Relaxed structures: GeSi3

In GeSi3, one Si atom in 24 (next to 4 Si) was replaced by B, P or Co. All runs used one cell of 32 atoms, in which the atoms and the lattice relaxed.

B substituting for Si (next to 4 Si) in GeSi3 (P-4m2), 1 in 24, relaxed in PBEsol:
{"group": "I-42m", "cell": {"a": 10.857, "c": 10.87}, "sites": [["B", "2a", 0, 0, 0], ["Ge", "16j", 0.002, 0.2454, 0.2456], ["Si", "2b", 0, 0, 0.5], ["Si", "4c", 0, 0.5, 0], ["Si", "8i", 0.1103, 0.1103, 0.1077], ["Si", "8i", 0.127, 0.127, 0.6228], ["Si", "8i", 0.2454, 0.2454, 0.0016], ["Si", "16j", 0.1254, 0.3731, 0.3756]]}

P substituting for Si (next to 4 Si) in GeSi3 (P-4m2), 1 in 24, relaxed in PBEsol:
{"group": "I-42m", "cell": {"a": 10.936, "c": 10.946}, "sites": [["Ge", "16j", 0.0017, 0.2493, 0.7507], ["P", "2a", 0, 0, 0], ["Si", "2b", 0, 0, 0.5], ["Si", "4c", 0, 0.5, 0], ["Si", "8i", 0.1243, 0.1243, 0.1215], ["Si", "8i", 0.1257, 0.1257, 0.6216], ["Si", "8i", 0.2493, 0.2493, 0.9983], ["Si", "16j", 0.1245, 0.3743, 0.3772]]}

Co substituting for Si (next to 4 Si) in GeSi3 (P-4m2), 1 in 24, spin-polarized, relaxed in PBEsol:
{"group": "I-42m", "cell": {"a": 10.954, "c": 10.861}, "sites": [["Co", "2a", 0, 0, 0], ["Ge", "16j", 0.0005, 0.2475, 0.2458], ["Si", "2b", 0, 0, 0.5], ["Si", "4c", 0, 0.5, 0], ["Si", "8i", 0.1199, 0.1199, 0.1102], ["Si", "8i", 0.1242, 0.1242, 0.6246], ["Si", "8i", 0.2489, 0.2489, 0.4999], ["Si", "16j", 0.1247, 0.3735, 0.3768]]}
